Relaxed structures: V2S5

In V2S5, a fraction x of the V atoms was replaced by Nb. Every composition used one cell of 14 atoms with 4 of these sites, and the atoms and the lattice relaxed.

NbV3S10 (Pm), relaxed in rVV10:
{"group": "Pm", "cell": {"a": 7.93, "b": 4.541, "c": 8.47, "beta": 94.21}, "sites": [["Nb", "1b", 0.1955, 0.5, 0.4007], ["S", "1a", 0.1355, 0, 0.4871], ["S", "1a", 0.3436, 0, 0.0074], ["S", "1a", 0.572, 0, 0.6629], ["S", "1a", 0.7491, 0, 0.2993], ["S", "1a", 0.9503, 0, 0.842], ["S", "1b", 0.0338, 0.5, 0.1544], ["S", "1b", 0.2608, 0.5, 0.708], ["S", "1b", 0.4557, 0.5, 0.327], ["S", "1b", 0.6463, 0.5, 0.9916], ["S", "1b", 0.8695, 0.5, 0.5245], ["V", "1a", 0.2176, 0, 0.7872], ["V", "1a", 0.8121, 0, 0.5909], ["V", "1b", 0.7582, 0.5, 0.2172]]}

NbVS5 (P21/m), relaxed in rVV10:
{"group": "P2_1/m", "cell": {"a": 7.78, "b": 4.626, "c": 8.712, "beta": 90.58}, "sites": [["Nb", "2e", 0.2403, 0.25, 0.7799], ["S", "2e", 0.0611, 0.75, 0.1694], ["S", "2e", 0.1268, 0.25, 0.4712], ["S", "2e", 0.2601, 0.75, 0.6894], ["S", "2e", 0.3387, 0.25, 0.0147], ["S", "2e", 0.4378, 0.75, 0.3352], ["V", "2e", 0.1838, 0.75, 0.4048]]}

Nb2S5 (P21/m), relaxed in rVV10:
{"group": "P2_1/m", "cell": {"a": 8.005, "b": 4.755, "c": 8.721, "beta": 91.57}, "sites": [["Nb", "2e", 0.1897, 0.75, 0.4062], ["Nb", "2e", 0.2435, 0.25, 0.787], ["S", "2e", 0.0508, 0.75, 0.162], ["S", "2e", 0.1316, 0.25, 0.4732], ["S", "2e", 0.2576, 0.75, 0.7043], ["S", "2e", 0.3417, 0.25, 0.0207], ["S", "2e", 0.4497, 0.75, 0.3302]]}
